Monoclinic AuAg9InGe from first principles

AuAg9InGe was built from AuAg9InSn (Amm2; itself made from Ag3In by substitution) by replacing Sn by Ge.

Method
We optimised the atoms and lattice with plane-wave PBEsol in VASP, keeping the symmetry. For comparison we relaxed it with the machine-learned potential MACE-MPA-0.

Computing times, on virtual CPUs of a shared server
Method | k-points | One run
PBEsol (VASP) | 5×7×4 | 4.1 min on 2 CPUs
r2SCAN (VASP) | 5×7×4 | 7 min on 6 CPUs
MACE-MPA-0 | n/a | under 1 s on 1 CPU
One run is the wall time to compute the 12-atom cell from scratch, at fixed geometry with those k-points, plus any analysis of its bands, orbitals and charges, which differs between methods.

The relaxed crystal lies within 0.1 Å of the higher symmetry Amm2. In a test of crystals so near a higher symmetry, about one in twenty had stopped over 1 meV per atom short of its minimum. The density of states is a broadened average over interpolated bands, and can be 20% or more from the value at the Fermi level itself.

Structure
The crystal is monoclinic (Pm). Its primitive cell in POSCAR format:
AuAg9InGe
1.0
0 5.8089 -0.0082
4.0738 0 0
0 -2.8923 -8.6566
Ag In Ge Au
9 1 1 1
Direct
0.1663 0.5 0.8328
0.4982 0 0.9955
0.3295 0.5 0.1639
0.8343 0.5 0.1639
0.1663 0 0.3337
0.0039 0.5 0.5033
0.4986 0.5 0.5036
0.8346 0 0.6691
0.6675 0.5 0.833
0.6652 0 0.3311
0.335 0 0.67
0.0004 0 0.0001

Properties
Property | Method and value
Formation energy (eV/atom) | PBEsol gives −0.008, MACE-MPA-0 gives 0.000
Volume per atom (Å³) | PBEsol gives 17.08, MACE-MPA-0 gives 18.34
Bulk modulus (GPa) | MACE-MPA-0 gives 77
Density of states within 0.4 eV of E_F (states/eV per atom) | PBEsol gives 0.30

It has no band gap in PBEsol.

Stability
At 0 K, MACE-MPA-0 finds no imaginary vibration in a supercell of 48 atoms.